Relaxed structures: AlPS4

In AlPS4, one Al atom in 4 was replaced by Zn or Sn. All runs used one cell of 24 atoms, in which the atoms and the lattice relaxed.

Zn substituting for Al in AlPS4 (P-42c), 1 in 4, spin-polarized, relaxed in PBE+D3(BJ) (VASP):
{"group": "F222", "cell": {"a": 11.288, "b": 11.495, "c": 17.266}, "sites": [["Al", "4d", 0.25, 0.25, 0.75], ["Al", "8h", 0.25, 0.25, 0.0005], ["P", "8f", 0, 0.2485, 0], ["P", "8i", 0.25, 0.0003, 0.75], ["S", "16k", 0.1115, 0.1481, 0.5653], ["S", "16k", 0.1125, 0.1463, 0.0655], ["S", "16k", 0.1442, 0.1135, 0.814], ["S", "16k", 0.1462, 0.1043, 0.317], ["Zn", "4c", 0.25, 0.25, 0.25]]}

Sn substituting for Al in AlPS4 (P-42c), 1 in 4, spin-polarized, relaxed in PBE+D3(BJ) (VASP):
{"group": "F222", "cell": {"a": 11.401, "b": 12.061, "c": 16.624}, "sites": [["Al", "4d", 0.25, 0.25, 0.75], ["Al", "8h", 0.25, 0.25, 0.5013], ["P", "8f", 0, 0.249, 0.5], ["P", "8i", 0.25, 0.0125, 0.75], ["S", "16k", 0.1117, 0.1513, 0.5674], ["S", "16k", 0.1127, 0.154, 0.0684], ["S", "16k", 0.1438, 0.0862, 0.3202], ["S", "16k", 0.1462, 0.1191, 0.817], ["Sn", "4c", 0.25, 0.25, 0.25]]}
